Crystal record: Nb4Mn4Ni4AlGa3 (P-43m)

This crystal was derived from NbMnIrAl (F-43m) by replacing Ir by Ni, then replacing 75% of the Al by Ga in an ordered pattern.

Our DFT code relaxed the cell in r2SCAN, with our DFT code's soft PAW datasets, plane waves to 500 eV, Gaussian smearing of 0.1 eV. That geometry also served for the hybrid HSE06 (our DFT code). A copy was also relaxed with PBEsol (VASP).

Computing times, on virtual CPUs of a shared AMD EPYC server
Method | k-points | One run
r2SCAN (our DFT code) | 5×5×5 | 43 s on 1 CPU
r2SCAN (GPAW) | 5×5×5 | not given
PBEsol (VASP) | 5×5×5 | not given
r2SCAN-L (VASP) | 5×5×5 | not given
HSE06 (our DFT code) | 5×5×5 | 48 s on 8 CPUs
HSE12 (our DFT code) | 5×5×5 | 62 s on 8 CPUs
One run is the wall time to compute the 16-atom cell from scratch, at fixed geometry with those k-points, plus any analysis of its bands, orbitals and charges, which differs between methods.

The properties listed below are for a state with no moment on Mn or Ni. The formation energy's elemental references include antiferromagnetic fcc Mn. HSE06 tends to make a metal's bands too wide and its moments too large, so a GGA is often nearer to measurement. The density of states is a broadened average over interpolated bands, and can be 20% or more from the value at the Fermi level itself. The k-mesh alone can make changes of about 3% in the density of states, so its trend here is hardly resolved.

The crystal is cubic (P-43m). Its primitive cell in fractional coordinates:
a, b, c = 5.947, 5.947, 5.947 Å; α, β, γ = 90°, 90°, 90°
Ga 0.5 0.5 0.5
Ga 0.5 0 0
Ga 0 0.5 0
Al 0 0 0.5
Mn 0.7505 0.7505 0.7495
Mn 0.7505 0.2495 0.2505
Mn 0.2495 0.7505 0.2505
Mn 0.2495 0.2495 0.7495
Nb 0 0 0
Nb 0 0.5 0.5
Nb 0.5 0 0.5
Nb 0.5 0.5 0
Ni 0.2494 0.2494 0.2506
Ni 0.2494 0.7506 0.7494
Ni 0.7506 0.2494 0.7494
Ni 0.7506 0.7506 0.2506

Property | Method and value
Formation energy (eV/atom) | r2SCAN gives −0.144, PBEsol gives −0.231
Volume per atom (Å³) | r2SCAN gives 13.14, PBEsol gives 12.93
Density of states within 0.4 eV of E_F (states/eV per atom) | r2SCAN gives 0.75, HSE06 gives 0.52, PBEsol gives 0.87

It has no band gap in r2SCAN, and the states at the Fermi level are mainly Ni d, Mn d and Nb d. It has none in HSE06 or HSE12 either.

At 0 K, the machine-learned potential PET-OMat-S finds no imaginary vibration at the zone centre.